Crystal record: Zr2TaRu6Al3 (Cmmm)

Zr2TaRu6Al3 was derived from TaRu2In (P4/mmm) by replacing 66.7% of the Ta by Zr in an ordered pattern, then replacing In by Al.

Method
r2SCAN: meta-GGA DFT (our DFT code), gave the structure
HSE06: hybrid DFT (our DFT code), relaxed for itself
PBEsol: plane-wave DFT (our DFT code), relaxed for itself
PET-OMAD-S: machine-learned potential, relaxed for itself

Computing times, on virtual CPUs of a shared AMD EPYC server
Method | k-points | One run
r2SCAN (our DFT code) | 7×5×7 | 84 s on 1 CPU
PBEsol (our DFT code) | 7×5×7 | 45 s on 1 CPU
mBEEF (VASP) | 7×5×7 | not given
r2SCAN+SOC (our DFT code) | 7×5×7 | 1.9 min on 2 CPUs
HSE06 (our DFT code) | 7×5×7 | 52 s on 8 CPUs
HSE12s (our DFT code) | 7×5×7 | 79 s on 8 CPUs
PET-OMAD-S | n/a | under 1 s on 1 CPU
One run is the wall time to compute the 12-atom cell from scratch, at fixed geometry with those k-points, plus any analysis of its bands, orbitals and charges, which differs between methods.

HSE06 tends to make a metal's bands too wide and its moments too large, so a GGA is often nearer to measurement. The density of states is a broadened average over interpolated bands, and can be 20% or more from the value at the Fermi level itself.

Structure
The crystal is orthorhombic (Cmmm). Its primitive cell in POSCAR format:
Zr2TaRu6Al3
1.0
-3.1344 -3.1344 0
0 0 -6.1378
6.2676 -3.1333 0
Ru Al Zr Ta
6 3 2 1
Direct
0.0029 0.7373 0.0058
0.3304 0.7373 0.6609
0.6667 0.7408 0.3333
0.0029 0.2627 0.0058
0.3304 0.2627 0.6609
0.6667 0.2592 0.3333
0.5003 0.5 0.0006
0.8331 0.5 0.6661
0.1667 0.5 0.3333
0.5004 0 0.0007
0.833 0 0.6659
0.1667 0 0.3333

Properties
Property | r2SCAN | HSE06 | PBEsol | PET-OMAD-S
Formation energy (eV/atom) | −0.738 | −0.899 | −0.648 | −0.657
Volume per atom (Å³) | 15.07 | 14.91 | 14.85 | 14.80
Bulk modulus (GPa) | n/a | n/a | 220 | 203
Density of states within 0.4 eV of E_F (states/eV per atom) | 0.40 | 0.28 | 0.45 | n/a
Shear modulus (GPa) | n/a | n/a | 96 | 103
Debye temperature from elasticity (K) | n/a | n/a | 423 | 438
Highest phonon at Γ (cm⁻¹) | 360 | n/a | 359 | 365

It has no band gap in r2SCAN. It has none in HSE06 or HSE12s either.

Stability
At 0 K, r2SCAN finds no imaginary vibration at the zone centre.